Relaxed structures: In4SbBi3

The Sb and Bi atoms of In4SbBi3 were arranged in different patterns on the sites that they share. All patterns used one cell of 16 atoms with 8 of these sites, and the atoms and the lattice relaxed.

In4SbBi3 (I4mm), relaxed in PBE (VASP):
{"group": "I4mm", "cell": {"a": 7.019, "c": 9.979}, "sites": [["Bi", "2a", 0, 0, 0.5541], ["Bi", "4b", 0, 0.5, 0.4427], ["In", "8c", 0.2497, 0.2497, 0.2488], ["Sb", "2a", 0, 0, 0.0655]]}

In4SbBi3 (Pmma), Pmma order with 50% unlike pairs, relaxed in PBE (VASP):
{"group": "Pmma", "cell": {"a": 7.019, "b": 7.018, "c": 9.984}, "sites": [["Bi", "2e", 0.25, 0, 0.6944], ["Bi", "2f", 0.25, 0.5, 0.3064], ["Bi", "2f", 0.25, 0.5, 0.8062], ["In", "4g", 0, 0.2477, 0], ["In", "4h", 0, 0.248, 0.5], ["Sb", "2e", 0.25, 0, 0.1829]]}

In4SbBi3 (P4mm), relaxed in PBE (VASP):
{"group": "P4mm", "cell": {"a": 4.966, "c": 9.958}, "sites": [["Bi", "1a", 0, 0, 0.4462], ["Bi", "1b", 0.5, 0.5, 0.057], ["Bi", "1b", 0.5, 0.5, 0.5594], ["In", "2c", 0, 0.5, 0.2491], ["In", "2c", 0, 0.5, 0.7558], ["Sb", "1a", 0, 0, 0.9374]]}

In4SbBi3 (Pmma), Pmma order with 25% unlike pairs, relaxed in PBE (VASP):
{"group": "Pmma", "cell": {"a": 7.023, "b": 7.026, "c": 9.958}, "sites": [["Bi", "2e", 0.25, 0, 0.5563], ["Bi", "2f", 0.25, 0.5, 0.4432], ["Bi", "2f", 0.25, 0.5, 0.9452], ["In", "8l", 0.0003, 0.2477, 0.2466], ["Sb", "2e", 0.25, 0, 0.0652]]}
